Ba2CuSi3 (Fmmm)

The starting structure is a calculated one from the Open Quantum Materials Database.

Our DFT code relaxed the cell in r2SCAN, with our DFT code's soft PAW datasets, plane waves to 500 eV, Gaussian smearing of 0.1 eV. A copy was also relaxed with the hybrid HSE06 (our DFT code), PBEsol (our DFT code) and the machine-learned potential SevenNet-0.

Computing times, on virtual CPUs of a shared AMD EPYC server
Method | k-points | One run
r2SCAN (our DFT code) | 6×6×6 | 1.7 min on 1 CPU
r2SCAN (GPAW) | 6×6×6 | not given
PBEsol (our DFT code) | 6×6×6 | 2 min on 1 CPU
MS1 (VASP) | 6×6×6 | not given
r2SCAN+rVV10 (our DFT code) | 6×6×6 | 62 s on 1 CPU
HSE06 (our DFT code) | 6×6×6 | 66 s on 8 CPUs
SevenNet-0 | n/a | under 1 s on 1 CPU
One run is the wall time to compute the 12-atom cell from scratch, at fixed geometry with those k-points, plus any analysis of its bands, orbitals and charges, which differs between methods.

HSE06 tends to make a metal's bands too wide and its moments too large, so a GGA is often nearer to measurement. The density of states is a broadened average over interpolated bands, and can be 20% or more from the value at the Fermi level itself.

Property | Method and value
Formation energy (eV/atom) | r2SCAN gives −0.499, HSE06 gives −0.462, PBEsol gives −0.473, SevenNet-0 gives −0.467
Volume per atom (Å³) | r2SCAN gives 25.26, HSE06 gives 25.30, PBEsol gives 24.31, SevenNet-0 gives 25.43
Bulk modulus (GPa) | SevenNet-0 gives 48
Density of states within 0.4 eV of E_F (states/eV per atom) | r2SCAN gives 0.31, HSE06 gives 0.21, PBEsol gives 0.41

It has no band gap in r2SCAN, and the states at the Fermi level are mainly Si p and Ba d. It has none in HSE06 either.

At 0 K, SevenNet-0 finds no imaginary vibration in a supercell of 24 atoms.

The crystal is orthorhombic (Fmmm). Its primitive cell in POSCAR format:
Ba2CuSi3
1.0
0 5.0316 7.2201
4.1716 0 7.2201
4.1716 5.0316 0
Si Cu Ba
6 2 4
Direct
0.166 0.166 0.834
0.834 0.834 0.166
0.1685 0.665 0.8315
0.8315 0.335 0.1685
0.665 0.1685 0.335
0.335 0.8315 0.665
0.3333 0.3333 0.6667
0.6667 0.6667 0.3333
0.25 0.25 0.25
0.75 0.75 0.75
0.2446 0.7554 0.2446
0.7554 0.2446 0.7554